Relaxed structures: HfSiC2

In HfSiC2, every Hf atom was replaced by Ti or Zr. Each began in the structure of HfSiC2, and the atoms and the lattice relaxed within its symmetry.

TiSiC2 (P3m1), held on the lattice of HfSiC2, relaxed in r2SCAN (our DFT code):
{"group": "P3m1", "cell": {"a": 3.305, "c": 11.071}, "sites": [["C", "1a", 0, 0, 0.2501], ["C", "1b", "1/3", "2/3", 0.0143], ["C", "1b", "1/3", "2/3", 0.4847], ["C", "1c", "2/3", "1/3", 0.7493], ["Si", "1a", 0, 0, 0.0695], ["Si", "1b", "1/3", "2/3", 0.3071], ["Ti", "1b", "1/3", "2/3", 0.8168], ["Ti", "1c", "2/3", "1/3", 0.5563]]}

TiSiC2 (P3m1), held on the lattice of HfSiC2, relaxed in PBEsol (VASP):
{"group": "P3m1", "cell": {"a": 3.293, "c": 11.044}, "sites": [["C", "1a", 0, 0, 0.2499], ["C", "1b", "1/3", "2/3", 0.0136], ["C", "1b", "1/3", "2/3", 0.4853], ["C", "1c", "2/3", "1/3", 0.7495], ["Si", "1a", 0, 0, 0.0687], ["Si", "1b", "1/3", "2/3", 0.307], ["Ti", "1b", "1/3", "2/3", 0.8167], ["Ti", "1c", "2/3", "1/3", 0.5573]]}
